Crystal record: PtPd3Si4 (Pm)

PtPd3Si4 was built from PtNi3Si4 (Pm; itself made from NiSi by substitution) by replacing Ni by Pd.

VASP relaxed the cell in PBE, with PBE PAW potentials (Si, Pd, Pt), a 450 eV cutoff, Gaussian smearing of 0.1 eV. A copy was also relaxed with the machine-learned potential PET-OMat-S.

Computing times, on virtual CPUs of a shared server
Method | k-points | One run
PBE (VASP) | 7×11×7 | 2.1 min on 2 CPUs
r2SCAN (VASP) | 7×11×7 | 2.1 min on 8 CPUs
PET-OMat-S | n/a | under 1 s on 1 CPU
One run is the wall time to compute the 8-atom cell from scratch, at fixed geometry with those k-points, plus any analysis of its bands, orbitals and charges, which differs between methods.

The density of states is a broadened average over interpolated bands, and can be 20% or more from the value at the Fermi level itself.

data_PtPd3Si4
_symmetry_space_group_name_H-M 'Pm'
_symmetry_Int_Tables_number 6
_cell_length_a 5.613
_cell_length_b 3.53
_cell_length_c 6.113
_cell_angle_alpha 90
_cell_angle_beta 90.02
_cell_angle_gamma 90
loop_
_atom_site_label
_atom_site_fract_x
_atom_site_fract_y
_atom_site_fract_z
Si1 0.8228 0.5 0.425
Si2 0.1805 0 0.5769
Si3 0.3214 0.5 0.0761
Si4 0.6756 0 0.922
Pd1 0.5025 0 0.3052
Pd2 0.0017 0 0.1924
Pd3 0.9974 0.5 0.8112
Pt1 0.498 0.5 0.6912

Formation energy (eV/atom): PBE gives −0.573, PET-OMat-S gives −0.565
Volume per atom (Å³): PBE gives 15.14, PET-OMat-S gives 15.15
Bulk modulus (GPa): PET-OMat-S gives 150
Density of states at E_F (states/eV per atom): PBE gives 0.29

It has no band gap in PBE.

At 0 K, PET-OMat-S finds no imaginary vibration in a supercell of 64 atoms.